Relaxed structures: Ga2Al2NP3

Films of Ga2Al2NP3 with (11-20) faces were cut to different thicknesses. Each has the bulk's composition, and bare surfaces. Indices refer to the conventional cell of the ordered crystal (P3m1). The in-plane lattice was held at the bulk's, and all atoms relaxed.

Ga2Al2NP3 (P3m1), relaxed in PBEsol:
{"group": "P3m1", "cell": {"a": 3.669, "c": 12.134}, "sites": [["Al", "1b", "1/3", "2/3", 0.9918], ["Al", "1c", "2/3", "1/3", 0.7237], ["Ga", "1b", "1/3", "2/3", 0.5265], ["Ga", "1c", "2/3", "1/3", 0.2591], ["N", "1b", "1/3", "2/3", 0.6883], ["P", "1b", "1/3", "2/3", 0.1873], ["P", "1c", "2/3", "1/3", 0.4528], ["P", "1c", "2/3", "1/3", 0.9187]]}

The (11-20) surface of Ga2Al2NP3 (P3m1), 3.7 Å film, relaxed in PBEsol:
16
Lattice="12.1338 0 0 0 6.3541 0 0 0 14.8343" pbc="T T F"
P 6.828 5.434 6.149
P 9.976 1.227 6.217
P 0.983 5.398 6.177
Ga 8.947 5.693 7.036
Al 12.08 0.855 7.141
Al 3.089 5.437 7.153
N 3.914 0.675 7.397
Ga 5.777 0.698 7.375
N 3.914 3.852 7.437
Ga 5.777 3.875 7.459
Al 3.089 2.26 7.682
Al 12.08 4.032 7.694
Ga 8.947 2.516 7.798
P 9.976 4.404 8.618
P 0.983 2.221 8.657
P 6.828 2.257 8.685

The (11-20) surface of Ga2Al2NP3 (P3m1), 5.5 Å film, relaxed in PBEsol:
24
Lattice="12.1338 0 0 0 6.3541 0 0 0 16.6686" pbc="T T F"
P 9.874 1.249 6.182
P 1.015 5.112 6.189
P 6.634 5.158 6.192
Al 12.086 0.725 6.722
Ga 8.842 5.629 6.72
Ga 5.73 0.814 6.789
N 3.879 0.927 6.893
Al 3.151 5.592 6.98
P 0.959 2.112 8.334
Al 3.384 2.074 8.334
Ga 9.227 2.07 8.334
P 6.805 2.216 8.334
N 3.803 4.301 8.334
P 9.954 4.318 8.334
Al 0.261 4.363 8.334
Ga 5.827 4.383 8.334
Al 3.151 5.592 9.688
N 3.879 0.927 9.776
Al 12.086 0.725 9.947
Ga 5.73 0.814 9.879
Ga 8.842 5.629 9.948
P 9.874 1.249 10.487
P 1.015 5.112 10.48
P 6.634 5.158 10.476

The (11-20) surface of Ga2Al2NP3 (P3m1), 7.3 Å film, relaxed in PBEsol:
32
Lattice="12.1338 0 0 0 6.3541 0 0 0 18.5029" pbc="T T F"
P 1.019 5.181 6.113
P 6.625 5.186 6.086
P 9.896 1.237 6.158
Ga 8.802 5.661 6.73
Al 12.086 0.73 6.829
Ga 5.707 0.728 6.939
N 3.878 0.817 7.213
Al 3.044 5.541 7.201
Al 0.16 4.317 8.124
Ga 9.138 2.126 8.206
Ga 5.82 4.314 8.152
N 3.827 4.222 8.341
P 9.904 4.325 8.273
P 0.984 2.147 8.38
Al 3.413 2.126 8.444
P 6.749 2.176 8.384
P 0.984 5.324 10.123
Al 3.413 5.303 10.058
P 6.749 5.353 10.119
N 3.827 1.045 10.162
P 9.904 1.148 10.229
Ga 9.138 5.303 10.297
Al 0.16 1.14 10.379
Ga 5.82 1.137 10.351
Al 3.044 2.364 11.302
N 3.878 3.994 11.29
Ga 5.707 3.905 11.564
Al 12.086 3.907 11.674
Ga 8.802 2.484 11.773
P 9.896 4.414 12.345
P 1.019 2.004 12.39
P 6.625 2.009 12.416

The (11-20) surface of Ga2Al2NP3 (P3m1), 9.2 Å film, relaxed in PBEsol:
40
Lattice="12.1338 0 0 0 6.3541 0 0 0 20.3371" pbc="T T F"
P 9.883 1.214 6.096
P 6.569 5.161 6.111
P 1.053 5.134 6.159
Al 12.075 0.7 6.744
Ga 8.764 5.659 6.688
Ga 5.648 0.719 6.907
N 3.847 0.804 7.294
Al 3.009 5.537 7.348
P 0.97 2.147 8.247
Ga 9.152 2.111 8.157
Al 0.157 4.32 8.176
Ga 5.811 4.304 8.207
P 9.891 4.317 8.22
P 6.777 2.187 8.253
Al 3.374 2.116 8.546
N 3.819 4.202 8.514
Al 0.13 1.113 10.169
P 9.887 1.13 10.169
N 3.881 1.221 10.169
Ga 5.85 1.177 10.169
Al 3.483 5.216 10.169
P 1.04 5.308 10.169
P 6.654 5.329 10.169
Ga 9.04 5.32 10.169
Al 3.374 2.116 11.791
N 3.819 4.202 11.823
P 0.97 2.147 12.091
P 6.777 2.187 12.084
Ga 5.811 4.304 12.13
P 9.891 4.317 12.117
Ga 9.152 2.111 12.181
Al 0.157 4.32 12.161
N 3.847 0.804 13.043
Al 3.009 5.537 12.989
Ga 5.648 0.719 13.43
Al 12.075 0.7 13.594
Ga 8.764 5.659 13.649
P 9.883 1.214 14.242
P 1.053 5.134 14.178
P 6.569 5.161 14.227
